Relaxed structures: MnAl

In MnAl, one Mn atom in 16 was replaced by Sc, Zr or Hf. All runs used one cell of 32 atoms, in which the atoms and the lattice relaxed.

Sc substituting for Mn in MnAl (P4/mmm), 1 in 16, spin-polarized, relaxed in PBEsol:
{"group": "I4/mmm", "cell": {"a": 7.761, "c": 13.902}, "sites": [["Al", "16n", 0, 0.248, 0.3737], ["Al", "16n", 0, 0.261, 0.1298], ["Mn", "2b", 0, 0, 0.5], ["Mn", "4c", 0, 0.5, 0], ["Mn", "4d", 0, 0.5, 0.25], ["Mn", "4e", 0, 0, 0.2462], ["Mn", "8f", 0.25, 0.25, 0.25], ["Mn", "8h", 0.2466, 0.2466, 0.5], ["Sc", "2a", 0, 0, 0]]}

Sc substituting for Mn in MnAl (P4/mmm), 1 in 16, spin-polarized, relaxed in HSE06 (doubtful):
{"group": "I4/mmm", "cell": {"a": 8.052, "c": 15.692}, "sites": [["Al", "16n", 0, 0.2464, 0.37], ["Al", "16n", 0, 0.2553, 0.1284], ["Mn", "2b", 0, 0, 0.5], ["Mn", "4c", 0, 0.5, 0], ["Mn", "4d", 0, 0.5, 0.25], ["Mn", "4e", 0, 0, 0.2444], ["Mn", "8f", 0.25, 0.25, 0.25], ["Mn", "8h", 0.2437, 0.2437, 0.5], ["Sc", "2a", 0, 0, 0]]}

Zr substituting for Mn in MnAl (P4/mmm), 1 in 16, spin-polarized, relaxed in PBEsol:
{"group": "I4/mmm", "cell": {"a": 7.738, "c": 14.089}, "sites": [["Al", "16n", 0, 0.2473, 0.3734], ["Al", "16n", 0, 0.2614, 0.1307], ["Mn", "2b", 0, 0, 0.5], ["Mn", "4c", 0, 0.5, 0], ["Mn", "4d", 0, 0.5, 0.25], ["Mn", "4e", 0, 0, 0.2456], ["Mn", "8f", 0.25, 0.25, 0.25], ["Mn", "8h", 0.2463, 0.2463, 0.5], ["Zr", "2a", 0, 0, 0]]}

Zr substituting for Mn in MnAl (P4/mmm), 1 in 16, spin-polarized, relaxed in HSE06 (doubtful):
{"group": "I4/mmm", "cell": {"a": 8.046, "c": 15.716}, "sites": [["Al", "16n", 0, 0.2456, 0.3701], ["Al", "16n", 0, 0.2545, 0.1282], ["Mn", "2b", 0, 0, 0.5], ["Mn", "4c", 0, 0.5, 0], ["Mn", "4d", 0, 0.5, 0.25], ["Mn", "4e", 0, 0, 0.2424], ["Mn", "8f", 0.25, 0.25, 0.25], ["Mn", "8h", 0.2433, 0.2433, 0.5], ["Zr", "2a", 0, 0, 0]]}

Hf substituting for Mn in MnAl (P4/mmm), 1 in 16, spin-polarized, relaxed in PBEsol:
{"group": "I4/mmm", "cell": {"a": 7.73, "c": 14.073}, "sites": [["Al", "16n", 0, 0.2476, 0.3738], ["Al", "16n", 0, 0.2608, 0.1306], ["Hf", "2a", 0, 0, 0], ["Mn", "2b", 0, 0, 0.5], ["Mn", "4c", 0, 0.5, 0], ["Mn", "4d", 0, 0.5, 0.25], ["Mn", "4e", 0, 0, 0.2463], ["Mn", "8f", 0.25, 0.25, 0.25], ["Mn", "8h", 0.2481, 0.2481, 0.5]]}
